Relaxed structures from a DFT study of As on Te's site in MoTe2 (P63/mmc)

They can include metastable forms and reference structures, such as a clean host or a free molecule. Learned potentials proposed many of the starting structures, and made any amorphous part.

A periodic cell (AsMo18Te35, charge -1), relaxed in r2SCAN+rVV10:
54
Lattice="10.6266 0 0 5.3133 9.2029 0 0 0 14.1809" pbc="T T T"
Te 1.776 1.02 1.753
Te 5.317 1.022 1.754
Te 8.858 1.021 1.753
Te 3.544 4.089 1.754
Te 7.089 4.088 1.754
Te 10.63 4.09 1.752
Te 5.316 7.158 1.754
Te 8.858 7.156 1.754
Te 12.402 7.157 1.754
Mo 3.54 2.037 3.549
Mo 7.084 2.037 3.55
Mo 10.625 2.039 3.545
Mo 5.311 5.107 3.547
Mo 8.856 5.105 3.549
Mo 12.394 5.106 3.549
Mo 7.083 8.176 3.549
Mo 10.625 8.174 3.547
Mo 14.167 8.176 3.55
Te 1.771 1.024 5.347
Te 5.317 1.019 5.344
Te 8.865 1.024 5.348
Te 3.545 4.088 5.343
Te 7.088 4.088 5.342
Te 10.631 4.082 5.347
Te 5.317 7.157 5.342
Te 8.859 7.156 5.343
Te 12.4 7.157 5.344
Te 3.505 2.039 8.833
Te 7.119 2.039 8.833
Te 5.311 5.108 8.819
Te 8.876 5.075 8.838
Te 12.376 5.078 8.837
Te 7.064 8.212 8.84
Te 10.626 8.178 8.823
Te 14.185 8.208 8.833
As 10.622 2.039 8.999
Mo 5.318 1.023 10.615
Mo 1.722 1.058 10.635
Mo 8.913 1.053 10.632
Mo 10.63 4.027 10.636
Mo 3.556 4.094 10.615
Mo 7.08 4.095 10.616
Mo 5.316 7.147 10.618
Mo 8.862 7.159 10.612
Mo 12.401 7.161 10.614
Te 3.539 2.041 12.401
Te 7.085 2.042 12.402
Te 5.311 5.106 12.415
Te 8.853 5.103 12.401
Te 12.397 5.106 12.399
Te 7.079 8.179 12.398
Te 10.626 8.177 12.402
Te 14.17 8.178 12.403
Te 10.624 2.04 12.48

A periodic cell (AsMo18Te35, charge +1), relaxed in r2SCAN+rVV10:
54
Lattice="10.6266 0 0 5.3133 9.2029 0 0 0 14.1809" pbc="T T T"
Te 1.774 1.019 1.795
Te 5.316 1.022 1.797
Te 8.856 1.021 1.796
Te 3.539 4.087 1.796
Te 7.085 4.088 1.798
Te 10.627 4.091 1.796
Te 5.311 7.157 1.798
Te 8.857 7.157 1.797
Te 12.399 7.158 1.797
Mo 3.537 2.037 3.605
Mo 7.089 2.038 3.607
Mo 10.626 2.042 3.595
Mo 5.307 5.105 3.606
Mo 8.855 5.103 3.604
Mo 12.39 5.107 3.605
Mo 7.08 8.179 3.604
Mo 10.625 8.177 3.604
Mo 14.166 8.183 3.606
Te 1.764 1.027 5.392
Te 5.318 1.025 5.386
Te 8.876 1.033 5.398
Te 3.539 4.086 5.384
Te 7.088 4.089 5.385
Te 10.629 4.077 5.394
Te 5.315 7.161 5.384
Te 8.859 7.158 5.383
Te 12.402 7.159 5.385
Te 5.311 5.11 8.743
Te 10.624 8.176 8.749
Te 3.513 2.041 8.768
Te 7.106 2.043 8.764
Te 8.864 5.087 8.767
Te 12.381 5.087 8.77
Te 7.069 8.198 8.766
Te 14.179 8.197 8.765
As 10.626 2.044 9.013
Mo 1.732 1.047 10.541
Mo 5.321 1.025 10.528
Mo 8.904 1.051 10.535
Mo 10.629 4.045 10.543
Mo 3.558 4.098 10.532
Mo 7.073 4.099 10.533
Mo 5.317 7.143 10.534
Mo 8.866 7.164 10.532
Mo 12.403 7.163 10.53
Te 3.545 2.045 12.334
Te 7.086 2.049 12.335
Te 8.851 5.11 12.336
Te 12.402 5.111 12.336
Te 7.082 8.174 12.335
Te 10.631 8.18 12.336
Te 14.175 8.176 12.336
Te 10.627 2.043 12.402
Te 5.312 5.109 12.351

A periodic cell (AsMo18Te35, atomic moments summing to 0.8 μB), relaxed in r2SCAN+rVV10:
54
Lattice="10.6266 0 0 5.3133 9.2029 0 0 0 14.1809" pbc="T T T"
Te 1.779 1.017 1.793
Te 5.319 1.018 1.799
Te 8.858 1.016 1.793
Te 3.546 4.085 1.799
Te 7.089 4.085 1.8
Te 10.632 4.089 1.793
Te 5.317 7.154 1.8
Te 8.86 7.153 1.798
Te 12.403 7.153 1.798
Mo 3.541 2.034 3.599
Mo 7.09 2.034 3.6
Mo 10.628 2.037 3.587
Mo 5.314 5.103 3.599
Mo 8.86 5.101 3.598
Mo 12.395 5.103 3.599
Mo 7.085 8.176 3.598
Mo 10.629 8.172 3.597
Mo 14.17 8.177 3.599
Te 1.766 1.024 5.392
Te 5.32 1.018 5.387
Te 8.874 1.026 5.395
Te 3.544 4.084 5.387
Te 7.092 4.084 5.387
Te 10.632 4.073 5.393
Te 5.319 7.157 5.386
Te 8.861 7.153 5.386
Te 12.404 7.153 5.388
Te 3.505 2.031 8.793
Te 7.101 2.032 8.792
Te 5.304 5.102 8.769
Te 8.859 5.076 8.795
Te 12.372 5.075 8.795
Te 7.059 8.194 8.794
Te 10.616 8.166 8.778
Te 14.171 8.19 8.794
As 10.613 2.033 9.016
Mo 1.721 1.04 10.581
Mo 5.311 1.011 10.567
Mo 8.898 1.042 10.576
Mo 10.619 4.031 10.583
Mo 3.55 4.089 10.567
Mo 7.064 4.089 10.569
Mo 5.307 7.132 10.57
Mo 8.856 7.154 10.568
Mo 12.391 7.153 10.568
Te 3.535 2.035 12.361
Te 7.078 2.038 12.362
Te 10.618 2.033 12.432
Te 5.303 5.098 12.382
Te 8.842 5.098 12.363
Te 12.392 5.098 12.362
Te 7.071 8.167 12.363
Te 10.619 8.168 12.367
Te 14.165 8.167 12.363

A periodic cell (AsMo38Te75, atomic moments summing to 0.8 μB), relaxed in r2SCAN+rVV10:
114
Lattice="-12.3977 -9.2029 0 -14.1688 6.1353 0 -7.0844 0 -14.1809" pbc="T T T"
Te -17.71 -8.178 -12.458
Te -26.566 -5.11 -12.464
Te -23.019 -5.113 -12.457
Te -19.48 -5.114 -12.457
Te -15.941 -5.113 -12.452
Te -28.341 -2.042 -12.462
Te -24.796 -2.044 -12.464
Te -21.251 -2.047 -12.459
Te -17.71 -2.05 -12.457
Te -14.168 -2.045 -12.46
Te -10.621 -2.039 -12.457
Te -26.566 1.027 -12.46
Te -23.022 1.024 -12.462
Te -19.483 1.024 -12.461
Te -15.941 1.023 -12.462
Te -12.391 1.023 -12.456
Te -8.853 1.024 -12.457
Te -21.253 4.094 -12.453
Te -17.712 4.093 -12.459
Mo -19.48 -7.158 -10.659
Mo -15.942 -7.16 -10.656
Mo -28.336 -4.089 -10.664
Mo -24.795 -4.089 -10.665
Mo -21.248 -4.092 -10.657
Mo -17.715 -4.093 -10.654
Mo -14.167 -4.089 -10.659
Mo -26.567 -1.022 -10.665
Mo -23.025 -1.022 -10.665
Mo -19.481 -1.022 -10.662
Mo -15.939 -1.023 -10.662
Mo -12.397 -1.023 -10.659
Mo -8.853 -1.015 -10.653
Mo -24.792 2.047 -10.663
Mo -21.251 2.044 -10.661
Mo -17.711 2.046 -10.664
Mo -14.167 2.047 -10.666
Mo -10.62 2.045 -10.655
Mo -19.479 5.118 -10.656
Te -17.714 -8.175 -8.855
Te -23.025 -5.108 -8.866
Te -19.483 -5.121 -8.855
Te -15.939 -5.113 -8.862
Te -12.392 -5.113 -8.868
Te -28.335 -2.046 -8.865
Te -24.796 -2.044 -8.869
Te -21.255 -2.042 -8.867
Te -17.711 -2.043 -8.865
Te -14.17 -2.043 -8.863
Te -10.624 -2.043 -8.864
Te -23.022 1.023 -8.867
Te -19.479 1.023 -8.866
Te -15.939 1.026 -8.868
Te -12.398 1.025 -8.866
Te -8.846 1.032 -8.853
Te -21.249 4.091 -8.863
Te -17.707 4.091 -8.866
Te -14.167 4.092 -8.868
Te -15.979 -7.161 -5.383
Te -12.415 -7.161 -5.393
Te -24.815 -4.089 -5.399
Te -21.252 -4.119 -5.385
Te -17.736 -4.12 -5.382
Te -14.173 -4.09 -5.397
Te -10.633 -4.094 -5.396
Te -23.037 -1.034 -5.392
Te -19.493 -1.036 -5.393
Te -15.952 -1.028 -5.393
Te -12.399 -1.019 -5.399
Te -8.848 -1.001 -5.388
Te -5.336 -1.001 -5.385
Te -21.263 2.033 -5.398
Te -17.729 2.041 -5.393
Te -14.18 2.046 -5.395
Te -10.608 2.045 -5.388
Te -15.959 5.113 -5.394
As -19.489 -7.162 -5.134
Mo -14.184 -8.183 -3.597
Mo -19.492 -5.165 -3.588
Mo -23.047 -5.108 -3.602
Mo -15.939 -5.109 -3.601
Mo -12.407 -5.113 -3.599
Mo -8.863 -5.119 -3.599
Mo -24.812 -2.051 -3.597
Mo -21.262 -2.055 -3.599
Mo -17.722 -2.053 -3.599
Mo -7.092 -2.061 -3.602
Mo -14.17 -2.045 -3.603
Mo -10.631 -2.046 -3.605
Mo -19.497 1.012 -3.597
Mo -15.952 1.021 -3.6
Mo -12.404 1.023 -3.604
Mo -8.826 1.041 -3.59
Mo -5.363 1.043 -3.587
Mo -17.726 4.088 -3.599
Mo -14.183 4.092 -3.598
Te -15.951 -7.155 -1.801
Te -12.412 -7.159 -1.803
Te -24.811 -4.093 -1.799
Te -21.268 -4.1 -1.803
Te -17.716 -4.099 -1.801
Te -14.174 -4.088 -1.8
Te -10.634 -4.092 -1.805
Te -7.096 -4.098 -1.796
Te -23.035 -1.031 -1.804
Te -19.491 -1.033 -1.8
Te -15.947 -1.028 -1.806
Te -12.4 -1.023 -1.808
Te -8.858 -1.029 -1.805
Te -5.328 -1.028 -1.802
Te -17.725 2.04 -1.804
Te -14.178 2.042 -1.805
Te -10.635 2.048 -1.805
Te -15.956 5.11 -1.801
Te -7.095 2.038 -1.737

A periodic cell (AsMo38Te75, charge -1), relaxed in r2SCAN+rVV10:
114
Lattice="-12.3977 -9.2029 0 -14.1688 6.1353 0 -7.0844 0 -14.1809" pbc="T T T"
Te -17.711 -8.181 -12.43
Te -26.567 -5.112 -12.429
Te -23.021 -5.114 -12.427
Te -19.481 -5.113 -12.429
Te -15.941 -5.115 -12.428
Te -28.339 -2.046 -12.429
Te -24.795 -2.045 -12.431
Te -21.252 -2.047 -12.43
Te -17.71 -2.048 -12.429
Te -14.168 -2.046 -12.43
Te -10.623 -2.043 -12.429
Te -26.566 1.024 -12.43
Te -23.024 1.023 -12.432
Te -19.481 1.023 -12.431
Te -15.94 1.021 -12.428
Te -12.393 1.022 -12.426
Te -8.855 1.023 -12.429
Te -21.253 4.092 -12.428
Te -17.711 4.089 -12.43
Mo -19.482 -7.159 -10.634
Mo -15.943 -7.16 -10.631
Mo -28.339 -4.091 -10.632
Mo -24.795 -4.09 -10.633
Mo -21.25 -4.091 -10.631
Mo -17.713 -4.093 -10.631
Mo -14.169 -4.091 -10.633
Mo -26.567 -1.022 -10.634
Mo -23.024 -1.023 -10.634
Mo -19.482 -1.023 -10.634
Mo -15.94 -1.025 -10.632
Mo -12.397 -1.024 -10.632
Mo -8.855 -1.019 -10.63
Mo -24.794 2.046 -10.633
Mo -21.253 2.045 -10.634
Mo -17.712 2.045 -10.632
Mo -14.167 2.044 -10.633
Mo -10.622 2.044 -10.629
Mo -19.482 5.115 -10.631
Te -17.716 -8.177 -8.83
Te -23.023 -5.111 -8.835
Te -19.482 -5.12 -8.831
Te -15.94 -5.114 -8.835
Te -12.396 -5.113 -8.837
Te -28.339 -2.046 -8.836
Te -24.796 -2.045 -8.838
Te -21.253 -2.045 -8.836
Te -17.712 -2.047 -8.836
Te -14.168 -2.046 -8.836
Te -10.624 -2.045 -8.835
Te -23.023 1.022 -8.837
Te -19.482 1.021 -8.837
Te -15.939 1.022 -8.836
Te -12.395 1.021 -8.834
Te -8.848 1.026 -8.828
Te -21.252 4.091 -8.836
Te -17.711 4.09 -8.834
Te -14.168 4.09 -8.837
Te -12.411 -7.155 -5.353
Te -24.796 -4.093 -5.355
Te -14.173 -4.089 -5.356
Te -10.619 -4.082 -5.355
Te -23.023 -1.036 -5.354
Te -19.484 -1.034 -5.355
Te -15.943 -1.029 -5.355
Te -12.386 -1.017 -5.355
Te -21.253 2.047 -5.356
Te -14.161 2.047 -5.354
Te -17.717 2.052 -5.355
Te -15.954 5.12 -5.353
Te -15.992 -7.158 -5.34
Te -21.229 -4.134 -5.34
Te -17.74 -4.131 -5.341
Te -8.831 -0.978 -5.34
Te -5.338 -0.979 -5.34
Te -10.578 2.042 -5.34
As -19.484 -7.158 -5.167
Mo -14.182 -8.177 -3.558
Mo -23.031 -5.11 -3.554
Mo -15.936 -5.107 -3.554
Mo -12.397 -5.106 -3.562
Mo -8.851 -5.118 -3.562
Mo -21.251 -2.056 -3.559
Mo -17.715 -2.053 -3.559
Mo -7.085 -2.053 -3.554
Mo -24.803 -2.047 -3.561
Mo -14.163 -2.043 -3.562
Mo -10.619 -2.038 -3.558
Mo -19.485 1.017 -3.561
Mo -15.941 1.023 -3.564
Mo -12.389 1.024 -3.558
Mo -17.719 4.097 -3.558
Mo -14.174 4.096 -3.56
Mo -19.483 -5.18 -3.531
Mo -8.798 1.055 -3.531
Mo -5.372 1.057 -3.531
Te -15.949 -7.15 -1.759
Te -12.405 -7.153 -1.768
Te -24.803 -4.088 -1.761
Te -21.256 -4.099 -1.759
Te -17.712 -4.096 -1.76
Te -14.165 -4.084 -1.762
Te -10.621 -4.089 -1.769
Te -7.084 -4.098 -1.761
Te -23.027 -1.029 -1.769
Te -19.483 -1.03 -1.766
Te -15.94 -1.024 -1.77
Te -12.391 -1.019 -1.765
Te -8.849 -1.02 -1.758
Te -5.322 -1.019 -1.76
Te -17.714 2.046 -1.769
Te -14.169 2.046 -1.769
Te -10.621 2.049 -1.759
Te -15.949 5.117 -1.765
Te -7.084 2.045 -1.676

A periodic cell (AsMo18Te35, net moment 1 μB), relaxed in HSE06:
54
Lattice="10.6266 0 0 5.3133 9.2029 0 0 0 14.1809" pbc="T T T"
Te 1.78 1.016 1.818
Te 5.319 1.018 1.823
Te 8.857 1.016 1.818
Te 3.546 4.084 1.824
Te 7.089 4.084 1.824
Te 10.632 4.089 1.818
Te 5.317 7.153 1.825
Te 8.861 7.153 1.823
Te 12.404 7.153 1.823
Mo 3.541 2.034 3.595
Mo 7.089 2.034 3.596
Mo 10.628 2.037 3.583
Mo 5.313 5.103 3.597
Mo 8.858 5.102 3.594
Mo 12.396 5.103 3.595
Mo 7.084 8.174 3.594
Mo 10.628 8.171 3.594
Mo 14.169 8.175 3.596
Te 1.767 1.023 5.364
Te 5.319 1.018 5.362
Te 8.872 1.025 5.365
Te 3.544 4.084 5.363
Te 7.092 4.084 5.362
Te 10.631 4.075 5.364
Te 5.318 7.156 5.362
Te 8.861 7.153 5.361
Te 12.403 7.153 5.362
Te 3.507 2.031 8.82
Te 7.098 2.034 8.817
Te 5.303 5.101 8.793
Te 8.858 5.079 8.82
Te 12.373 5.079 8.82
Te 7.062 8.191 8.819
Te 10.616 8.168 8.8
Te 14.171 8.188 8.817
As 10.615 2.033 9.05
Mo 1.722 1.039 10.587
Mo 5.312 1.012 10.57
Mo 8.898 1.042 10.581
Mo 10.62 4.032 10.589
Mo 3.55 4.089 10.569
Mo 7.065 4.09 10.571
Mo 5.308 7.133 10.571
Mo 8.859 7.155 10.571
Mo 12.391 7.154 10.57
Te 3.535 2.037 12.337
Te 7.077 2.039 12.339
Te 8.841 5.098 12.34
Te 12.393 5.098 12.338
Te 7.071 8.164 12.339
Te 10.619 8.168 12.343
Te 14.167 8.165 12.339
Te 10.618 2.032 12.413
Te 5.303 5.098 12.355

A periodic cell (AsMo18Te35, charge -1), relaxed in HSE06:
54
Lattice="10.6266 0 0 5.3133 9.2029 0 0 0 14.1809" pbc="T T T"
Te 1.775 1.02 1.774
Te 5.316 1.021 1.776
Te 8.857 1.02 1.774
Te 3.543 4.088 1.776
Te 7.088 4.087 1.776
Te 10.629 4.089 1.774
Te 5.315 7.157 1.776
Te 8.857 7.155 1.776
Te 12.401 7.156 1.776
Mo 3.54 2.038 3.549
Mo 7.085 2.038 3.55
Mo 10.626 2.039 3.545
Mo 5.312 5.107 3.547
Mo 8.856 5.106 3.549
Mo 12.395 5.107 3.549
Mo 7.083 8.176 3.549
Mo 10.626 8.174 3.547
Mo 14.167 8.177 3.55
Te 1.77 1.023 5.325
Te 5.316 1.018 5.322
Te 8.864 1.023 5.326
Te 3.545 4.087 5.321
Te 7.087 4.088 5.321
Te 10.63 4.082 5.325
Te 5.316 7.156 5.321
Te 8.859 7.155 5.321
Te 12.399 7.156 5.322
Te 5.312 5.108 8.841
Te 10.627 8.178 8.845
Te 3.506 2.04 8.855
Te 7.119 2.039 8.854
Te 8.877 5.076 8.86
Te 12.377 5.079 8.858
Te 7.065 8.212 8.862
Te 14.186 8.208 8.854
As 10.622 2.04 9.021
Mo 5.317 1.022 10.615
Mo 1.721 1.058 10.635
Mo 8.913 1.052 10.632
Mo 10.63 4.027 10.636
Mo 3.555 4.093 10.615
Mo 7.08 4.094 10.616
Mo 5.315 7.147 10.617
Mo 8.862 7.159 10.612
Mo 12.401 7.161 10.614
Te 3.54 2.042 12.379
Te 7.086 2.042 12.38
Te 5.312 5.107 12.393
Te 8.855 5.104 12.379
Te 12.398 5.106 12.377
Te 7.08 8.179 12.376
Te 10.627 8.178 12.38
Te 14.171 8.178 12.381
Te 10.625 2.04 12.458

A periodic cell (AsMo18Te35, charge +1), relaxed in HSE06:
54
Lattice="10.6266 0 0 5.3133 9.2029 0 0 0 14.1809" pbc="T T T"
Te 1.776 1.019 1.83
Te 5.316 1.022 1.839
Te 8.854 1.02 1.831
Te 3.541 4.088 1.84
Te 7.084 4.088 1.84
Te 10.627 4.093 1.831
Te 5.313 7.156 1.841
Te 8.857 7.156 1.839
Te 12.399 7.157 1.839
Mo 3.536 2.038 3.614
Mo 7.086 2.037 3.614
Mo 10.624 2.041 3.598
Mo 5.308 5.106 3.618
Mo 8.855 5.104 3.613
Mo 12.39 5.106 3.614
Mo 7.08 8.179 3.613
Mo 10.624 8.176 3.614
Mo 14.165 8.181 3.614
Te 1.762 1.03 5.375
Te 5.317 1.025 5.373
Te 8.872 1.031 5.377
Te 3.54 4.088 5.374
Te 7.09 4.087 5.373
Te 10.629 4.077 5.376
Te 5.315 7.162 5.373
Te 8.857 7.157 5.371
Te 12.402 7.158 5.373
Te 3.515 2.041 8.78
Te 7.103 2.044 8.777
Te 5.312 5.111 8.75
Te 8.864 5.092 8.78
Te 12.382 5.09 8.781
Te 7.071 8.196 8.779
Te 10.623 8.176 8.758
Te 14.178 8.195 8.777
As 10.624 2.043 9.043
Mo 1.737 1.045 10.536
Mo 5.322 1.025 10.517
Mo 8.9 1.048 10.528
Mo 10.63 4.05 10.537
Mo 3.56 4.1 10.521
Mo 7.073 4.101 10.523
Mo 5.317 7.142 10.523
Mo 8.867 7.165 10.524
Mo 12.404 7.164 10.518
Te 3.546 2.046 12.294
Te 7.085 2.049 12.296
Te 5.312 5.108 12.315
Te 8.85 5.11 12.298
Te 12.404 5.111 12.295
Te 7.081 8.172 12.298
Te 10.631 8.18 12.295
Te 14.176 8.174 12.296
Te 10.627 2.042 12.365

A periodic cell (AsMo18Te35, net moment 1 μB), relaxed in DD-RSH-CAM:
54
Lattice="10.6266 0 0 5.3133 9.2029 0 0 0 14.1809" pbc="T T T"
Te 1.779 1.016 1.811
Te 5.318 1.018 1.817
Te 8.857 1.016 1.811
Te 3.545 4.084 1.817
Te 7.088 4.084 1.817
Te 10.631 4.088 1.81
Te 5.317 7.153 1.818
Te 8.86 7.153 1.816
Te 12.403 7.153 1.816
Mo 3.541 2.035 3.599
Mo 7.09 2.034 3.6
Mo 10.629 2.037 3.587
Mo 5.314 5.104 3.599
Mo 8.861 5.102 3.598
Mo 12.396 5.103 3.599
Mo 7.086 8.176 3.598
Mo 10.629 8.172 3.597
Mo 14.17 8.177 3.599
Te 1.765 1.024 5.375
Te 5.319 1.018 5.37
Te 8.874 1.025 5.377
Te 3.543 4.083 5.369
Te 7.092 4.084 5.369
Te 10.631 4.073 5.375
Te 5.318 7.156 5.368
Te 8.861 7.152 5.368
Te 12.404 7.153 5.37
Te 3.506 2.032 8.811
Te 7.101 2.033 8.81
Te 5.305 5.102 8.787
Te 8.86 5.077 8.812
Te 12.372 5.076 8.813
Te 7.06 8.194 8.812
Te 10.617 8.166 8.796
Te 14.172 8.191 8.811
As 10.614 2.033 9.034
Mo 1.72 1.039 10.581
Mo 5.31 1.011 10.567
Mo 8.898 1.042 10.576
Mo 10.619 4.03 10.583
Mo 3.55 4.088 10.567
Mo 7.063 4.089 10.569
Mo 5.307 7.132 10.57
Mo 8.855 7.153 10.568
Mo 12.39 7.152 10.568
Te 3.535 2.035 12.343
Te 7.079 2.038 12.345
Te 8.843 5.098 12.345
Te 12.392 5.099 12.344
Te 7.071 8.167 12.345
Te 10.62 8.168 12.349
Te 14.166 8.167 12.345
Te 10.619 2.034 12.414
Te 5.303 5.099 12.364

A periodic cell (AsMo18Te35, charge -1), relaxed in DD-RSH-CAM:
54
Lattice="10.6266 0 0 5.3133 9.2029 0 0 0 14.1809" pbc="T T T"
Te 1.775 1.02 1.77
Te 5.316 1.022 1.772
Te 8.857 1.02 1.77
Te 3.543 4.088 1.772
Te 7.088 4.088 1.772
Te 10.63 4.089 1.77
Te 5.316 7.158 1.772
Te 8.858 7.155 1.772
Te 12.401 7.156 1.772
Mo 3.54 2.038 3.549
Mo 7.085 2.038 3.55
Mo 10.626 2.039 3.545
Mo 5.312 5.107 3.547
Mo 8.856 5.106 3.549
Mo 12.395 5.107 3.549
Mo 7.083 8.176 3.549
Mo 10.626 8.174 3.547
Mo 14.167 8.177 3.55
Te 1.77 1.023 5.329
Te 5.316 1.018 5.326
Te 8.864 1.023 5.33
Te 3.545 4.088 5.325
Te 7.088 4.088 5.325
Te 10.63 4.082 5.329
Te 5.316 7.156 5.325
Te 8.859 7.155 5.325
Te 12.4 7.157 5.326
Te 5.312 5.108 8.837
Te 10.627 8.178 8.841
Te 3.506 2.039 8.851
Te 7.119 2.039 8.85
Te 8.876 5.076 8.856
Te 12.377 5.079 8.854
Te 7.065 8.212 8.858
Te 14.185 8.208 8.85
As 10.622 2.039 9.017
Mo 5.317 1.022 10.615
Mo 1.721 1.058 10.635
Mo 8.913 1.052 10.632
Mo 10.63 4.027 10.636
Mo 3.555 4.093 10.615
Mo 7.08 4.094 10.616
Mo 5.315 7.147 10.617
Mo 8.862 7.159 10.612
Mo 12.401 7.161 10.614
Te 3.54 2.042 12.383
Te 7.086 2.042 12.384
Te 5.311 5.107 12.397
Te 8.854 5.104 12.383
Te 12.398 5.106 12.381
Te 7.08 8.179 12.38
Te 10.627 8.177 12.384
Te 14.171 8.178 12.385
Te 10.625 2.04 12.462

A periodic cell (AsMo18Te35, charge +1), relaxed in DD-RSH-CAM:
54
Lattice="10.6266 0 0 5.3133 9.2029 0 0 0 14.1809" pbc="T T T"
Te 1.776 1.02 1.825
Te 5.316 1.022 1.834
Te 8.854 1.021 1.825
Te 3.541 4.088 1.835
Te 7.084 4.088 1.835
Te 10.628 4.094 1.826
Te 5.313 7.157 1.836
Te 8.857 7.157 1.834
Te 12.399 7.158 1.834
Mo 3.536 2.037 3.615
Mo 7.087 2.037 3.614
Mo 10.624 2.041 3.598
Mo 5.308 5.106 3.618
Mo 8.856 5.104 3.614
Mo 12.39 5.106 3.614
Mo 7.08 8.179 3.614
Mo 10.624 8.176 3.615
Mo 14.165 8.181 3.615
Te 1.763 1.03 5.378
Te 5.318 1.025 5.376
Te 8.873 1.032 5.381
Te 3.54 4.088 5.377
Te 7.091 4.087 5.376
Te 10.629 4.077 5.38
Te 5.316 7.162 5.376
Te 8.858 7.157 5.374
Te 12.403 7.158 5.376
Te 5.311 5.111 8.747
Te 3.514 2.041 8.777
Te 7.103 2.044 8.773
Te 8.864 5.091 8.777
Te 12.381 5.089 8.778
Te 7.071 8.197 8.776
Te 10.622 8.176 8.755
Te 14.178 8.195 8.774
As 10.624 2.043 9.036
Mo 1.738 1.045 10.536
Mo 5.322 1.025 10.517
Mo 8.899 1.048 10.529
Mo 3.56 4.1 10.521
Mo 7.074 4.101 10.523
Mo 10.63 4.05 10.537
Mo 5.318 7.143 10.523
Mo 8.867 7.165 10.524
Mo 12.404 7.164 10.518
Te 3.546 2.046 12.299
Te 7.085 2.049 12.301
Te 5.312 5.108 12.32
Te 8.85 5.11 12.303
Te 12.404 5.111 12.3
Te 7.081 8.172 12.303
Te 10.631 8.18 12.3
Te 14.176 8.173 12.301
Te 10.627 2.042 12.368
